Computed properties of Ca3CdHg2 (P-3m1)

Ca3CdHg2 was derived from CaHg (Pm-3m) by replacing 33.3% of the Hg by Cd in an ordered pattern.

How was it computed?
We optimised the atoms and lattice with plane-wave PBEsol in VASP, keeping the symmetry. For comparison we relaxed it with the machine-learned potential PET-OMAD-S and LDA (GPAW).

Computing times, on virtual CPUs of a shared Intel Xeon server
Method | k-points | One run
PBEsol (VASP) | 9×9×6 | not given
LDA (GPAW) | 9×9×6 | 2 min on 4 CPUs
PET-OMAD-S | n/a | under 1 s on 1 CPU
One run is the wall time to compute the 6-atom cell from scratch, at fixed geometry with those k-points, plus any analysis of its bands, orbitals and charges, which differs between methods.

The density of states is a broadened average over interpolated bands, and can be 20% or more from the value at the Fermi level itself.

Where are the atoms?
The crystal is trigonal (P-3m1). Its primitive cell in POSCAR format:
Ca3CdHg2
1.0
3.7361 0 3.7361
0 3.7361 3.7361
-3.7378 -3.7378 3.7378
Ca Cd Hg
3 1 2
Direct
0 0 0.0092
0.3333 0.3333 0.3333
0.6667 0.6667 0.6574
0.3333 0.3333 0.8333
0.6667 0.6667 0.1524
0 0 0.5143

What does the calculation predict?
Property | PBEsol | PET-OMAD-S | LDA
Formation energy (eV/atom) | −0.535 | −0.537 | −0.580
Volume per atom (Å³) | 26.09 | 26.00 | 24.84
Bulk modulus (GPa) | n/a | 38 | n/a
Density of states within 0.4 eV of E_F (states/eV per atom) | 0.61 | n/a | 0.59
Shear modulus (GPa) | n/a | 21 | n/a
Debye temperature from elasticity (K) | n/a | 197 | n/a

It has no band gap in PBEsol, and the states at the Fermi level are mainly Ca d and Hg p.

What is known of its stability?
At 0 K, PBEsol in the program Quantum ESPRESSO finds no imaginary vibration at the zone centre.